Relaxed structures: V5PtC2

In V5PtC2, a fraction x of the V atoms was replaced by Mn. Every composition used one cell of 8 atoms with 5 of these sites, and the atoms and the lattice relaxed.

V5PtC2 (Immm), relaxed in r2SCAN:
{"group": "Immm", "cell": {"a": 3.037, "b": 5.469, "c": 11.006}, "sites": [["C", "4i", 0, 0, 0.1963], ["Pt", "2d", 0, 0.5, 0], ["V", "2a", 0, 0, 0], ["V", "8l", 0, 0.2565, 0.346]]}

V5PtC2 (Immm), relaxed in r2SCAN+rVV10:
{"group": "Immm", "cell": {"a": 3.027, "b": 5.462, "c": 10.982}, "sites": [["C", "4i", 0, 0, 0.1965], ["Pt", "2d", 0, 0.5, 0], ["V", "2a", 0, 0, 0], ["V", "8l", 0, 0.2561, 0.3462]]}

V5PtC2 (Immm), relaxed in HSE06:
{"group": "Immm", "cell": {"a": 3.056, "b": 5.404, "c": 10.902}, "sites": [["C", "4i", 0, 0, 0.1947], ["Pt", "2d", 0, 0.5, 0], ["V", "2a", 0, 0, 0], ["V", "8l", 0, 0.2568, 0.3447]]}

MnV4PtC2 (Immm), relaxed in PBEsol:
{"group": "Immm", "cell": {"a": 3.031, "b": 5.358, "c": 10.703}, "sites": [["C", "4i", 0, 0, 0.1939], ["Mn", "2a", 0, 0, 0], ["Pt", "2d", 0, 0.5, 0], ["V", "8l", 0, 0.2546, 0.3485]]}

MnV4PtC2 (Immm), relaxed in HSE06:
{"group": "Immm", "cell": {"a": 3.058, "b": 5.313, "c": 10.701}, "sites": [["C", "4i", 0, 0, 0.1972], ["Mn", "2a", 0, 0, 0], ["Pt", "2d", 0, 0.5, 0], ["V", "8l", 0, 0.2566, 0.3491]]}

Mn3V2PtC2 (Cm), spin-polarized, relaxed in PBEsol:
{"group": "Cm", "cell": {"a": 12.284, "b": 2.764, "c": 5.359, "beta": 115.74}, "sites": [["C", "2a", 0.2017, 0, 0.1962], ["C", "2a", 0.2988, 0.5, 0.8089], ["Mn", "2a", 0.1568, 0.5, 0.9034], ["Mn", "2a", 0.1593, 0.5, 0.4022], ["Mn", "2a", 0.3374, 0, 0.085], ["Pt", "2a", 0.4996, 0.5, 0.4984], ["V", "2a", 0.0035, 0, 0.0151], ["V", "2a", 0.3428, 0, 0.5908]]}

Mn3V2PtC2 (Cm), spin-polarized, relaxed in r2SCAN+rVV10 (doubtful):
{"group": "Cm", "cell": {"a": 12.424, "b": 2.953, "c": 5.332, "beta": 115.28}, "sites": [["C", "2a", 0.2032, 0, 0.2044], ["C", "2a", 0.3003, 0.5, 0.8038], ["Mn", "2a", 0.1515, 0.5, 0.908], ["Mn", "2a", 0.1556, 0.5, 0.4024], ["Mn", "2a", 0.348, 0, 0.0899], ["Pt", "2a", 0.4983, 0.5, 0.5004], ["V", "2a", 0.0008, 0, 0.0045], ["V", "2a", 0.3424, 0, 0.5866]]}

Mn4VPtC2 (Immm), relaxed in HSE06:
{"group": "Immm", "cell": {"a": 2.744, "b": 5.287, "c": 10.924}, "sites": [["C", "4i", 0, 0, 0.202], ["Mn", "8l", 0, 0.2524, 0.3397], ["Pt", "2d", 0, 0.5, 0], ["V", "2a", 0, 0, 0]]}

Mn5PtC2 (Immm), spin-polarized, relaxed in PBEsol:
{"group": "Immm", "cell": {"a": 2.835, "b": 5.202, "c": 10.758}, "sites": [["C", "4i", 0, 0, 0.1994], ["Mn", "2a", 0, 0, 0], ["Mn", "8l", 0, 0.2536, 0.3428], ["Pt", "2d", 0, 0.5, 0]]}

Mn5PtC2 (Immm), spin-polarized, relaxed in HSE06:
{"group": "Immm", "cell": {"a": 3.098, "b": 5.613, "c": 11.541}, "sites": [["C", "4i", 0, 0, 0.1937], ["Mn", "2a", 0, 0, 0], ["Mn", "8l", 0, 0.2473, 0.3484], ["Pt", "2d", 0, 0.5, 0]]}
